Relaxed structures: Pt7Ag6

Films of Pt7Ag6 with (10-11) faces were cut to different thicknesses. Each has the bulk's composition, and bare surfaces. The in-plane lattice was held at the bulk's, and all atoms relaxed.

Pt7Ag6 (R-3m), relaxed in PBEsol:
{"group": "R-3m", "cell": {"a": 5.257, "c": 27.109}, "sites": [["Ag", "6c", 0, 0, 0.1664], ["Ag", "6c", 0, 0, 0.3474], ["Ag", "6c", 0, 0, 0.45], ["Pt", "3a", 0, 0, 0], ["Pt", "18h", 0.0035, 0.5018, 0.4117]]}

The (10-11) surface of Pt7Ag6 (R-3m), 4.5 Å film, relaxed in r2SCAN:
13
Lattice="5.2986 0 0 -2.6493 9.2503 0 0 0 17.0407" pbc="T T F"
Ag 2.649 5.505 6.705
Pt 0 6.533 6.804
Ag 2.649 8.263 7.148
Pt 1.296 1.466 7.961
Pt 4.003 1.466 7.961
Ag 0 3.972 7.971
Pt 0 8.489 8.52
Ag 2.649 3.756 9.07
Pt -1.353 6.262 9.08
Pt 1.353 6.262 9.08
Ag 2.649 8.715 9.893
Pt 2.649 1.194 10.237
Ag 0 2.223 10.335

The (10-11) surface of Pt7Ag6 (R-3m), 4.5 Å film, relaxed in PBEsol:
13
Lattice="5.2574 0 0 -2.6287 9.1627 0 0 0 17.0407" pbc="T T F"
Ag 2.629 5.434 6.733
Pt 0 6.454 6.817
Ag 2.629 8.165 7.176
Pt 1.287 1.456 7.956
Pt 3.97 1.456 7.956
Ag 0 3.939 7.986
Pt 0 8.409 8.52
Ag 2.629 3.716 9.055
Pt -1.342 6.199 9.085
Pt 1.342 6.199 9.085
Ag 2.629 8.652 9.865
Pt 2.629 1.201 10.224
Ag 0 2.22 10.307

The (10-11) surface of Pt7Ag6 (R-3m), 9.0 Å film, relaxed in r2SCAN:
26
Lattice="5.2986 0 0 -2.6493 9.2503 0 0 0 21.5307" pbc="T T F"
Pt 0 6.38 6.719
Ag 2.649 5.334 6.774
Ag 2.649 8.216 7.372
Pt 1.306 1.455 8.016
Pt 3.993 1.455 8.016
Ag 0 3.895 7.972
Pt 0 8.463 8.354
Pt -1.312 6.227 9.052
Pt 1.312 6.227 9.052
Ag 2.649 3.694 9.297
Ag 2.649 8.613 10.206
Pt 2.649 1.055 10.276
Ag 0 2.184 10.408
Ag 0 4.783 11.123
Pt 2.649 5.911 11.254
Ag 0 7.604 11.325
Ag 2.649 3.273 12.234
Pt 1.312 0.74 12.478
Pt 3.987 0.74 12.478
Pt 2.649 7.754 13.176
Pt -1.306 5.511 13.515
Pt 1.306 5.511 13.515
Ag 0 3.072 13.559
Ag 0 8.001 14.159
Pt 0 0.587 14.811
Ag 2.649 1.633 14.757

The (10-11) surface of Pt7Ag6 (R-3m), 9.0 Å film, relaxed in PBEsol:
26
Lattice="5.2574 0 0 -2.6287 9.1627 0 0 0 21.5307" pbc="T T F"
Pt 0 6.321 6.742
Ag 2.629 5.298 6.815
Ag 2.629 8.157 7.418
Pt 1.295 1.469 8.028
Pt 3.962 1.469 8.028
Ag 0 3.883 8.036
Pt 0 8.398 8.354
Pt -1.302 6.185 9.066
Pt 1.302 6.185 9.066
Ag 2.629 3.673 9.317
Ag 2.629 8.532 10.221
Pt 2.629 1.052 10.271
Ag 0 2.157 10.418
Ag 0 4.743 11.113
Pt 2.629 5.849 11.26
Ag 0 7.532 11.31
Ag 2.629 3.228 12.213
Pt 1.302 0.715 12.465
Pt 3.955 0.715 12.465
Pt 2.629 7.666 13.176
Ag 0 3.018 13.495
Pt -1.295 5.432 13.503
Pt 1.295 5.432 13.503
Ag 0 7.907 14.113
Ag 2.629 1.603 14.716
Pt 0 0.58 14.788

The (10-11) surface of Pt7Ag6 (R-3m), 13.5 Å film, relaxed in r2SCAN:
39
Lattice="5.2986 0 0 -2.6493 9.2503 0 0 0 26.0208" pbc="T T F"
Ag 2.649 5.474 6.672
Pt 0 6.506 6.668
Ag 2.649 8.265 7.317
Ag 0 3.937 7.919
Pt 1.302 1.481 7.985
Pt 3.997 1.481 7.985
Pt 0 8.497 8.405
Pt -1.314 6.244 8.996
Pt 1.314 6.244 8.996
Ag 2.649 3.708 9.217
Ag 2.649 8.605 10.168
Pt 2.649 1.089 10.279
Ag 0 2.16 10.407
Ag 0 4.804 11.09
Pt 2.649 5.843 11.198
Ag 0 7.594 11.424
Ag 2.649 3.225 12.234
Pt 1.328 0.717 12.509
Pt 3.971 0.717 12.509
Pt 2.649 7.728 13.01
Pt -1.322 5.489 13.512
Pt 1.322 5.489 13.512
Ag 0 2.98 13.787
Ag 0 7.862 14.597
Pt 0 0.362 14.823
Ag 2.649 1.402 14.931
Ag 2.649 4.045 15.614
Pt 0 5.117 15.742
Ag 2.649 6.851 15.853
Ag 0 2.498 16.803
Pt -1.314 9.212 17.025
Pt 1.314 9.212 17.025
Pt 0 6.958 17.615
Pt -1.347 4.725 18.036
Pt 1.347 4.725 18.036
Ag 2.649 2.269 18.102
Ag 2.649 7.191 18.704
Ag 0 0.731 19.349
Pt 0 8.95 19.353

The (10-11) surface of Pt7Ag6 (R-3m), 13.5 Å film, relaxed in PBEsol:
39
Lattice="5.2574 0 0 -2.6287 9.1627 0 0 0 26.0208" pbc="T T F"
Ag 2.629 5.417 6.741
Pt 0 6.429 6.711
Ag 2.629 8.195 7.396
Pt 1.293 1.488 8.016
Pt 3.965 1.488 8.016
Ag 0 3.915 7.996
Pt 0 8.425 8.424
Pt -1.303 6.196 9.03
Pt 1.303 6.196 9.03
Ag 2.629 3.681 9.26
Ag 2.629 8.523 10.212
Pt 2.629 1.088 10.291
Ag 0 2.138 10.428
Ag 0 4.759 11.104
Pt 2.629 5.778 11.213
Ag 0 7.524 11.441
Ag 2.629 3.195 12.248
Pt 1.319 0.717 12.511
Pt 3.939 0.717 12.511
Pt 2.629 7.655 13.01
Pt -1.31 5.429 13.51
Pt 1.31 5.429 13.51
Ag 0 2.952 13.773
Ag 0 7.786 14.58
Pt 0 0.369 14.808
Ag 2.629 1.388 14.917
Ag 2.629 4.009 15.593
Pt 0 5.059 15.729
Ag 2.629 6.786 15.809
Ag 0 2.466 16.761
Pt -1.303 9.113 16.99
Pt 1.303 9.113 16.99
Pt 0 6.885 17.597
Ag 2.629 2.232 18.024
Pt -1.336 4.658 18.005
Pt 1.336 4.658 18.005
Ag 2.629 7.114 18.624
Ag 0 0.73 19.28
Pt 0 8.88 19.309
